Relaxed structures: CsNaHgS2

In CsNaHgS2, one Hg atom in 6 was replaced by Li, Cd or In. All runs used one cell of 30 atoms, in which the atoms and the lattice relaxed.

CsNaHgS2 (Cmme), relaxed in r2SCAN:
{"group": "Cmme", "cell": {"a": 6.612, "b": 14.826, "c": 6.27}, "sites": [["Cs", "4g", 0, 0.25, 0.2613], ["Hg", "4d", 0, 0, 0.5], ["Na", "4a", 0.25, 0, 0], ["S", "8m", 0, 0.1124, 0.7596]]}

CsNaHgS2 (started in Cmme), relaxed in PBEsol:
{"group": "C2/m", "cell": {"a": 6.526, "b": 14.585, "c": 6.203, "beta": 90.01}, "sites": [["Cs", "4i", 0.25, 0, 0.262], ["Hg", "4f", 0.25, 0.25, 0.5], ["Na", "4g", 0, 0.25, 0], ["S", "8j", 0.2499, 0.1346, 0.7578]]}

CsNaHgS2 (Cmme), relaxed in HISS:
{"group": "Cmme", "cell": {"a": 6.652, "b": 14.82, "c": 6.285}, "sites": [["Cs", "4g", 0, 0.25, 0.2625], ["Hg", "4d", 0, 0, 0.5], ["Na", "4a", 0.25, 0, 0], ["S", "8m", 0, 0.111, 0.7579]]}

Li substituting for Hg in CsNaHgS2 (Cmme), 1 in 6, spin-polarized, relaxed in r2SCAN:
{"group": "P-1", "cell": {"a": 9.045, "b": 10.248, "c": 10.274, "alpha": 92.73, "beta": 101.46, "gamma": 101.28}, "sites": [["Cs", "2i", 0.0885, 0.1643, 0.6649], ["Cs", "2i", 0.2502, 0.5006, 0.0023], ["Cs", "2i", 0.4245, 0.8306, 0.325], ["Hg", "1h", 0.5, 0.5, 0.5], ["Hg", "2i", 0.1603, 0.3338, 0.3331], ["Hg", "2i", 0.183, 0.8418, 0.8384], ["Li", "1d", 0.5, 0, 0], ["Na", "2i", 0.1632, 0.0867, 0.0869], ["Na", "2i", 0.1687, 0.5865, 0.5835], ["Na", "2i", 0.4922, 0.2467, 0.2487], ["S", "2i", 0.077, 0.5339, 0.3069], ["S", "2i", 0.091, 0.8114, 0.0334], ["S", "2i", 0.2463, 0.1352, 0.362], ["S", "2i", 0.2609, 0.8633, 0.6363], ["S", "2i", 0.4075, 0.1908, 0.9748], ["S", "2i", 0.4161, 0.4765, 0.6993]]}

Li substituting for Hg in CsNaHgS2 (Cmme), 1 in 6, spin-polarized, relaxed in PBEsol:
{"group": "P-1", "cell": {"a": 8.954, "b": 10.086, "c": 10.1, "alpha": 92.06, "beta": 101.53, "gamma": 101.39}, "sites": [["Cs", "2i", 0.0901, 0.164, 0.6673], ["Cs", "2i", 0.2532, 0.5013, 0.0019], ["Cs", "2i", 0.4241, 0.8314, 0.3223], ["Hg", "1h", 0.5, 0.5, 0.5], ["Hg", "2i", 0.159, 0.3332, 0.3321], ["Hg", "2i", 0.1862, 0.8425, 0.8407], ["Li", "1d", 0.5, 0, 0], ["Na", "2i", 0.1644, 0.0876, 0.0838], ["Na", "2i", 0.1685, 0.5872, 0.5829], ["Na", "2i", 0.4928, 0.2485, 0.2476], ["S", "2i", 0.0768, 0.5363, 0.3029], ["S", "2i", 0.0912, 0.8075, 0.0369], ["S", "2i", 0.2461, 0.1327, 0.3643], ["S", "2i", 0.2615, 0.867, 0.6344], ["S", "2i", 0.411, 0.1952, 0.9722], ["S", "2i", 0.4142, 0.4708, 0.7009]]}

Li substituting for Hg in CsNaHgS2 (Cmme), 1 in 6, spin-polarized, relaxed in HISS:
{"group": "P-1", "cell": {"a": 9.064, "b": 10.264, "c": 10.321, "alpha": 92.56, "beta": 101.68, "gamma": 100.99}, "sites": [["Cs", "2i", 0.0844, 0.1633, 0.6607], ["Cs", "2i", 0.2462, 0.497, 0.0011], ["Cs", "2i", 0.4264, 0.8293, 0.3219], ["Hg", "1h", 0.5, 0.5, 0.5], ["Hg", "2i", 0.1592, 0.3342, 0.3333], ["Hg", "2i", 0.1838, 0.8413, 0.8405], ["Li", "1d", 0.5, 0, 0], ["Na", "2i", 0.1626, 0.0849, 0.0885], ["Na", "2i", 0.1697, 0.5873, 0.5838], ["Na", "2i", 0.4909, 0.2468, 0.2514], ["S", "2i", 0.0759, 0.5324, 0.3083], ["S", "2i", 0.0914, 0.8115, 0.0322], ["S", "2i", 0.2444, 0.137, 0.3613], ["S", "2i", 0.2615, 0.8644, 0.6417], ["S", "2i", 0.4096, 0.191, 0.977], ["S", "2i", 0.4184, 0.4777, 0.6973]]}

Cd substituting for Hg in CsNaHgS2 (Cmme), 1 in 6, relaxed in r2SCAN:
{"group": "P-1", "cell": {"a": 9.099, "b": 10.266, "c": 10.275, "alpha": 92.53, "beta": 101.15, "gamma": 101.1}, "sites": [["Cd", "1d", 0.5, 0, 0], ["Cs", "2i", 0.0887, 0.163, 0.6643], ["Cs", "2i", 0.2486, 0.5042, 0.0038], ["Cs", "2i", 0.4206, 0.8285, 0.3304], ["Hg", "1h", 0.5, 0.5, 0.5], ["Hg", "2i", 0.1641, 0.3338, 0.3333], ["Hg", "2i", 0.1717, 0.835, 0.8347], ["Na", "2i", 0.1646, 0.0861, 0.083], ["Na", "2i", 0.1675, 0.5841, 0.5834], ["Na", "2i", 0.4967, 0.2517, 0.2495], ["S", "2i", 0.0787, 0.5327, 0.3074], ["S", "2i", 0.0862, 0.8097, 0.0335], ["S", "2i", 0.2501, 0.135, 0.3591], ["S", "2i", 0.2581, 0.8606, 0.6364], ["S", "2i", 0.4117, 0.1986, 0.975], ["S", "2i", 0.4134, 0.4731, 0.6981]]}

Cd substituting for Hg in CsNaHgS2 (Cmme), 1 in 6, relaxed in PBEsol:
{"group": "P-1", "cell": {"a": 8.993, "b": 10.124, "c": 10.132, "alpha": 92.25, "beta": 101.23, "gamma": 101.19}, "sites": [["Cd", "1d", 0.5, 0, 0], ["Cs", "2i", 0.0889, 0.1629, 0.6639], ["Cs", "2i", 0.2481, 0.5044, 0.0039], ["Cs", "2i", 0.4211, 0.8284, 0.3299], ["Hg", "1h", 0.5, 0.5, 0.5], ["Hg", "2i", 0.1641, 0.3338, 0.3332], ["Hg", "2i", 0.1716, 0.8351, 0.8346], ["Na", "2i", 0.1647, 0.0859, 0.083], ["Na", "2i", 0.1675, 0.5842, 0.5832], ["Na", "2i", 0.4969, 0.2516, 0.2496], ["S", "2i", 0.0791, 0.535, 0.3037], ["S", "2i", 0.0866, 0.806, 0.0356], ["S", "2i", 0.2496, 0.1327, 0.3626], ["S", "2i", 0.2574, 0.8641, 0.6338], ["S", "2i", 0.4124, 0.2008, 0.9716], ["S", "2i", 0.4139, 0.4697, 0.7004]]}

Cd substituting for Hg in CsNaHgS2 (Cmme), 1 in 6, relaxed in HISS:
{"group": "P-1", "cell": {"a": 9.139, "b": 10.278, "c": 10.295, "alpha": 92.3, "beta": 101.08, "gamma": 101.0}, "sites": [["Cd", "1d", 0.5, 0, 0], ["Cs", "2i", 0.0905, 0.1629, 0.664], ["Cs", "2i", 0.2488, 0.5049, 0.0044], ["Cs", "2i", 0.4205, 0.8279, 0.3295], ["Hg", "1h", 0.5, 0.5, 0.5], ["Hg", "2i", 0.1643, 0.3341, 0.3333], ["Hg", "2i", 0.1709, 0.8347, 0.8342], ["Na", "2i", 0.1647, 0.0862, 0.0827], ["Na", "2i", 0.1676, 0.5842, 0.5834], ["Na", "2i", 0.4966, 0.2516, 0.2492], ["S", "2i", 0.0792, 0.5311, 0.3083], ["S", "2i", 0.0872, 0.8105, 0.0313], ["S", "2i", 0.2494, 0.1372, 0.358], ["S", "2i", 0.2577, 0.8599, 0.6386], ["S", "2i", 0.4122, 0.1971, 0.9756], ["S", "2i", 0.4142, 0.4739, 0.6961]]}

In substituting for Hg in CsNaHgS2 (Cmme), 1 in 6, spin-polarized, relaxed in r2SCAN:
30
Lattice="6.6206 0.1757 -6.4108 -3.2907 -7.3635 -6.1842 -3.1838 7.5743 -6.4871" pbc="T T T"
Hg -3.121 0.305 -15.901
In 0.374 -0.457 -15.4
S 0.183 1.837 -14.464
Na -1.484 0.243 -12.802
Na -4.765 0.364 -12.773
Na 1.684 0.39 -12.617
S 3.595 6.183 -11.544
S -3.023 2.064 -11.365
S 0.102 -1.414 -11.168
Cs 0.227 3.981 -11.226
S 3.358 1.882 -11.072
S -0.009 -5.588 -11.021
Cs 3.364 -3.697 -10.882
Hg -3.212 0.438 -9.724
Hg 3.337 0.142 -9.512
Hg 0.035 0.202 -9.497
S -3.51 -1.249 -8.121
Cs -3.13 4.013 -8.148
S 0.104 5.979 -8.115
Cs 0.1 -3.565 -7.991
S 3.33 -1.508 -7.865
S -0.043 1.815 -7.819
Cs 3.161 3.572 -7.799
S -3.314 -5.581 -7.728
Na -1.716 0.134 -6.368
Na 5.011 0.208 -6.367
Na 1.626 0.098 -6.33
S -0.074 -1.522 -4.84
Cs -0.107 3.848 -4.733
Hg -0.026 0.147 -3.208

In substituting for Hg in CsNaHgS2 (Cmme), 1 in 6, spin-polarized, relaxed in PBEsol:
30
Lattice="6.5106 0.1728 -6.3499 -3.2262 -7.2284 -6.1148 -3.1641 7.4916 -6.4586" pbc="T T T"
In 0.309 -0.42 -15.288
S 0.148 1.882 -14.356
Na -1.481 0.294 -12.674
Na -4.702 0.398 -12.684
Na 1.636 0.427 -12.507
S 3.496 6.052 -11.497
S -3.001 2.12 -11.253
Cs 0.248 3.959 -11.162
S 0.077 -1.392 -11.061
S 0.003 -5.426 -10.912
S 3.292 1.904 -10.939
Cs 3.322 -3.647 -10.747
Hg -3.194 0.478 -9.637
Hg 3.263 0.14 -9.419
Hg 0.01 0.236 -9.412
Hg 0.094 -7.118 -9.329
S -3.495 -1.228 -8.068
Cs -3.077 4.01 -8.138
S 0.121 5.888 -8.108
Cs 0.114 -3.493 -7.908
S 3.263 -1.53 -7.803
S -0.061 1.854 -7.75
Cs 3.114 3.535 -7.719
S -3.238 -5.422 -7.648
Na -1.707 0.149 -6.311
Na 1.589 0.108 -6.277
Na 4.926 0.205 -6.323
S -0.087 -1.519 -4.784
Cs -0.134 3.796 -4.687
Hg -0.031 0.166 -3.18
